Relaxed structures: Cd3O2S

In Cd3O2S, one Cd atom in 18 (next to 3 O) was replaced by Zn or Au. All runs used one cell of 36 atoms, in which the atoms and the lattice relaxed.

Cd3O2S (Cc), relaxed in r2SCAN:
{"group": "Cc", "cell": {"a": 6.493, "b": 11.372, "c": 6.448, "beta": 108.75}, "sites": [["Cd", "4a", 0.0532, 0.2264, 0.5049], ["Cd", "4a", 0.0541, 0.3956, 0.0418], ["Cd", "4a", 0.4973, 0.4196, 0.4992], ["O", "4a", 0.4074, 0.4185, 0.1378], ["O", "4a", 0.4087, 0.2587, 0.6416], ["S", "4a", 0.4084, 0.0903, 0.1315]]}

Cd3O2S (Cc), relaxed in PBEsol:
{"group": "Cc", "cell": {"a": 6.456, "b": 11.312, "c": 6.412, "beta": 108.71}, "sites": [["Cd", "4a", 0.0521, 0.2279, 0.5051], ["Cd", "4a", 0.0533, 0.396, 0.041], ["Cd", "4a", 0.4989, 0.4199, 0.4996], ["O", "4a", 0.4075, 0.4181, 0.1376], ["O", "4a", 0.4086, 0.2587, 0.6414], ["S", "4a", 0.4085, 0.0895, 0.1319]]}

Zn substituting for Cd (next to 3 O) in Cd3O2S (Cc), 1 in 18, relaxed in r2SCAN:
36
Lattice="-1.1598 -5.6224 -6.0509 -1.1786 5.6421 -6.0656 8.5656 -0.0064 -6.0472" pbc="T T T"
Cd 5.171 -0.911 -15.134
O 4.286 0.929 -14.319
Cd 4.096 0.923 -12.113
Cd 4.486 -2.56 -12.023
Cd 1.17 -1.219 -11.853
O 6.539 -2.896 -11.266
S 0.092 1.046 -11.295
S 6.501 1.01 -11.331
O 6.507 4.72 -11.289
O 3.243 -0.909 -11.231
O 3.256 2.738 -11.199
Cd 0.248 -3.129 -9.118
Cd 6.707 -3.074 -9.05
Cd 3.071 -0.853 -9.026
Cd 3.428 2.528 -8.979
Cd 3.384 -4.444 -8.862
Cd 0.148 1.177 -8.781
Cd 6.626 1.17 -8.824
S -0.986 -1.056 -8.36
S 5.472 -1.022 -8.266
O -1.017 2.946 -8.262
S 2.22 4.629 -8.293
O 2.224 -2.712 -8.219
O 5.46 2.903 -8.193
O 2.194 0.929 -8.04
Cd -1.116 -4.717 -6.061
Zn 2.045 0.926 -6.055
Cd 2.439 -2.483 -6.015
Cd -0.823 3.076 -6.044
Cd -0.858 -1.143 -5.856
Cd 5.572 -1.138 -5.759
O 1.251 -0.746 -5.321
S 4.288 1.024 -5.307
O 1.227 2.57 -5.299
Cd 1.039 -0.896 -3.109
O 0.153 0.904 -2.211

Zn substituting for Cd (next to 3 O) in Cd3O2S (Cc), 1 in 18, relaxed in PBEsol:
36
Lattice="-1.1559 -5.5979 -6.0256 -1.1713 5.6105 -6.0344 8.5128 -0.007 -6.0169" pbc="T T T"
Cd 5.146 -0.908 -15.059
O 4.259 0.924 -14.251
Cd 4.081 0.91 -12.052
Cd 4.448 -2.57 -11.967
Cd 1.158 -1.213 -11.803
S 6.461 0.995 -11.271
O 6.496 -2.886 -11.213
O 3.224 -0.914 -11.179
S 0.088 1.022 -11.241
O 6.468 4.687 -11.233
O 3.233 2.717 -11.147
Cd 0.234 -3.096 -9.073
Cd 6.656 -3.044 -9.006
Cd 3.063 -0.851 -8.984
Cd 3.4 2.527 -8.935
Cd 3.357 -4.432 -8.829
Cd 0.143 1.163 -8.75
Cd 6.581 1.156 -8.786
S -0.983 -1.042 -8.314
O 2.21 -2.703 -8.184
S 5.439 -1.011 -8.221
O -1.01 2.927 -8.224
O 5.427 2.886 -8.154
S 2.208 4.61 -8.249
O 2.182 0.924 -8.006
Cd -1.105 -4.7 -6.031
Cd 2.411 -2.493 -5.987
Zn 2.036 0.915 -6.025
Cd -0.827 3.043 -6.014
Cd -0.86 -1.135 -5.831
Cd 5.533 -1.131 -5.734
O 1.244 -0.754 -5.294
S 4.262 1.007 -5.279
O 1.219 2.558 -5.27
Cd 1.042 -0.887 -3.09
O 0.153 0.906 -2.198

Zn substituting for Cd (next to 3 O) in Cd3O2S (Cc), 1 in 18, relaxed in HSE06:
36
Lattice="-1.1685 -5.6368 -6.067 -1.1827 5.649 -6.0756 8.5609 -0.0061 -6.0502" pbc="T T T"
Cd 5.164 -0.911 -15.154
O 4.274 0.932 -14.338
Cd 4.094 0.916 -12.125
Cd 4.464 -2.587 -12.049
Cd 1.165 -1.226 -11.883
O 6.525 -2.905 -11.283
S 0.074 1.027 -11.319
S 6.493 1 -11.341
O 6.497 4.718 -11.299
O 3.235 -0.921 -11.25
O 3.246 2.736 -11.224
Cd 0.226 -3.118 -9.13
Cd 6.688 -3.064 -9.061
Cd 3.072 -0.864 -9.039
Cd 3.417 2.548 -8.994
Cd 3.377 -4.458 -8.883
Cd 0.144 1.178 -8.813
Cd 6.621 1.172 -8.842
S -0.994 -1.045 -8.368
S 5.467 -1.013 -8.272
O -1.021 2.944 -8.282
S 2.218 4.643 -8.301
O 2.218 -2.724 -8.238
O 5.459 2.908 -8.21
O 2.19 0.931 -8.068
Cd -1.129 -4.733 -6.07
Zn 2.03 0.921 -6.066
Cd -0.84 3.062 -6.058
Cd 2.419 -2.512 -6.026
Cd -0.869 -1.15 -5.873
Cd 5.566 -1.146 -5.771
O 1.24 -0.769 -5.32
S 4.292 1.013 -5.305
O 1.223 2.584 -5.302
Cd 1.043 -0.891 -3.1
O 0.151 0.915 -2.21
